Relaxed structures: Zn5SSe3Te

Biaxial strain was applied to Zn5SSe3Te in the (001) plane. Positive strain is tensile. Indices refer to the conventional cell of the ordered crystal (Imm2). On the tetragonal axes of the simpler crystal in which S and Se aren't told apart, (001) is of the type {001}. The atoms and the rest of the lattice relaxed, so that the only stress is the imposed one.

Zn5SSe3Te (Imm2), relaxed in PBEsol (VASP):
{"group": "Imm2", "cell": {"a": 4.018, "b": 4.019, "c": 28.221}, "sites": [["S", "2a", 0, 0, 0.1451], ["Se", "2a", 0, 0, 0.3538], ["Se", "2a", 0, 0, 0.5516], ["Se", "2a", 0, 0, 0.9527], ["Te", "2a", 0, 0, 0.7469], ["Zn", "2b", 0, 0.5, 0.0022], ["Zn", "2b", 0, 0.5, 0.1894], ["Zn", "2b", 0, 0.5, 0.4033], ["Zn", "2b", 0, 0.5, 0.601], ["Zn", "2b", 0, 0.5, 0.8041]]}

Zn5SSe3Te (Imm2), -1.5% biaxial strain in the (001) plane, relaxed in PBEsol (VASP):
{"group": "Imm2", "cell": {"a": 3.958, "b": 3.959, "c": 28.721}, "sites": [["S", "2a", 0, 0, 0.1452], ["Se", "2a", 0, 0, 0.3536], ["Se", "2a", 0, 0, 0.5515], ["Se", "2a", 0, 0, 0.9527], ["Te", "2a", 0, 0, 0.747], ["Zn", "2b", 0, 0.5, 0.0021], ["Zn", "2b", 0, 0.5, 0.1896], ["Zn", "2b", 0, 0.5, 0.4032], ["Zn", "2b", 0, 0.5, 0.601], ["Zn", "2b", 0, 0.5, 0.8041]]}

Zn5SSe3Te (Imm2), +1.5% biaxial strain in the (001) plane, relaxed in PBEsol (VASP):
{"group": "Imm2", "cell": {"a": 4.079, "b": 4.08, "c": 27.703}, "sites": [["S", "2a", 0, 0, 0.1449], ["Se", "2a", 0, 0, 0.3539], ["Se", "2a", 0, 0, 0.5516], ["Se", "2a", 0, 0, 0.9528], ["Te", "2a", 0, 0, 0.7468], ["Zn", "2b", 0, 0.5, 0.0023], ["Zn", "2b", 0, 0.5, 0.1892], ["Zn", "2b", 0, 0.5, 0.4034], ["Zn", "2b", 0, 0.5, 0.6009], ["Zn", "2b", 0, 0.5, 0.8042]]}

Zn5SSe3Te (Imm2), +3% biaxial strain in the (001) plane, relaxed in PBEsol (VASP):
{"group": "Imm2", "cell": {"a": 4.139, "b": 4.14, "c": 27.173}, "sites": [["S", "2a", 0, 0, 0.1446], ["Se", "2a", 0, 0, 0.354], ["Se", "2a", 0, 0, 0.5517], ["Se", "2a", 0, 0, 0.953], ["Te", "2a", 0, 0, 0.7467], ["Zn", "2b", 0, 0.5, 0.0024], ["Zn", "2b", 0, 0.5, 0.1889], ["Zn", "2b", 0, 0.5, 0.4036], ["Zn", "2b", 0, 0.5, 0.6009], ["Zn", "2b", 0, 0.5, 0.8043]]}

Zn5SSe3Te (Imm2), +3% biaxial strain in the (001) plane, other dimensions held, relaxed in PBEsol (VASP):
{"group": "Imm2", "cell": {"a": 4.139, "b": 4.14, "c": 28.227}, "sites": [["S", "2a", 0, 0, 0.1449], ["Se", "2a", 0, 0, 0.3538], ["Se", "2a", 0, 0, 0.5516], ["Se", "2a", 0, 0, 0.9528], ["Te", "2a", 0, 0, 0.7468], ["Zn", "2b", 0, 0.5, 0.0022], ["Zn", "2b", 0, 0.5, 0.1895], ["Zn", "2b", 0, 0.5, 0.4034], ["Zn", "2b", 0, 0.5, 0.6008], ["Zn", "2b", 0, 0.5, 0.8041]]}
